Relaxed structures: ZnWO4

Hydrostatic pressure was applied to ZnWO4. The atoms and the lattice relaxed at each pressure.

ZnWO4 (P2/c), at 5 GPa, relaxed in HSE06 (VASP):
{"group": "P2/c", "cell": {"a": 4.655, "b": 5.67, "c": 4.897, "beta": 90.56}, "sites": [["O", "4g", 0.2443, 0.1227, 0.0986], ["O", "4g", 0.2832, 0.3953, 0.5642], ["W", "2f", 0.5, 0.3181, 0.25], ["Zn", "2e", 0, 0.1788, 0.75]]}

ZnWO4 (P2/c), at 5 GPa, relaxed in PBEsol (VASP):
{"group": "P2/c", "cell": {"a": 4.622, "b": 5.653, "c": 4.891, "beta": 90.37}, "sites": [["O", "4g", 0.2417, 0.1201, 0.0963], ["O", "4g", 0.2798, 0.3951, 0.5671], ["W", "2f", 0.5, 0.3189, 0.25], ["Zn", "2e", 0, 0.1752, 0.75]]}

ZnWO4 (P2/c), at 5 GPa, relaxed in r2SCAN (VASP):
{"group": "P2/c", "cell": {"a": 4.632, "b": 5.665, "c": 4.901, "beta": 90.39}, "sites": [["O", "4g", 0.2426, 0.1204, 0.0963], ["O", "4g", 0.2802, 0.3946, 0.5658], ["W", "2f", 0.5, 0.3176, 0.25], ["Zn", "2e", 0, 0.1758, 0.75]]}

ZnWO4 (P2/c), at 10 GPa, relaxed in HSE06 (VASP):
{"group": "P2/c", "cell": {"a": 4.613, "b": 5.612, "c": 4.864, "beta": 90.41}, "sites": [["O", "4g", 0.2439, 0.1195, 0.0974], ["O", "4g", 0.2808, 0.3963, 0.5646], ["W", "2f", 0.5, 0.3169, 0.25], ["Zn", "2e", 0, 0.1782, 0.75]]}

ZnWO4 (P2/c), at 10 GPa, relaxed in PBEsol (VASP):
{"group": "P2/c", "cell": {"a": 4.58, "b": 5.6, "c": 4.857, "beta": 90.21}, "sites": [["O", "4g", 0.2417, 0.117, 0.0947], ["O", "4g", 0.277, 0.3964, 0.5674], ["W", "2f", 0.5, 0.3177, 0.25], ["Zn", "2e", 0, 0.175, 0.75]]}

ZnWO4 (P2/c), at 10 GPa, relaxed in r2SCAN (VASP):
{"group": "P2/c", "cell": {"a": 4.592, "b": 5.611, "c": 4.869, "beta": 90.24}, "sites": [["O", "4g", 0.2424, 0.1176, 0.0949], ["O", "4g", 0.2777, 0.3956, 0.5663], ["W", "2f", 0.5, 0.3167, 0.25], ["Zn", "2e", 0, 0.175, 0.75]]}

ZnWO4 (P2/c), at 20 GPa, relaxed in HSE06 (VASP):
{"group": "P2/c", "cell": {"a": 4.544, "b": 5.521, "c": 4.804, "beta": 90.22}, "sites": [["O", "4g", 0.2438, 0.1141, 0.0942], ["O", "4g", 0.2764, 0.3987, 0.5647], ["W", "2f", 0.5, 0.3146, 0.25], ["Zn", "2e", 0, 0.1784, 0.75]]}

ZnWO4 (P2/c), at 20 GPa, relaxed in PBEsol (VASP):
{"group": "P2/c", "cell": {"a": 4.508, "b": 5.516, "c": 4.795, "beta": 90.03}, "sites": [["O", "4g", 0.2422, 0.1118, 0.4088], ["O", "4g", 0.2721, 0.3993, 0.9327], ["W", "2f", 0.5, 0.3155, 0.25], ["Zn", "2e", 0, 0.1754, 0.75]]}

ZnWO4 (P2/c), at 20 GPa, relaxed in r2SCAN (VASP):
{"group": "P2/c", "cell": {"a": 4.521, "b": 5.526, "c": 4.81, "beta": 90.03}, "sites": [["O", "4g", 0.2426, 0.1128, 0.0917], ["O", "4g", 0.2731, 0.3981, 0.5665], ["W", "2f", 0.5, 0.3149, 0.25], ["Zn", "2e", 0, 0.175, 0.75]]}
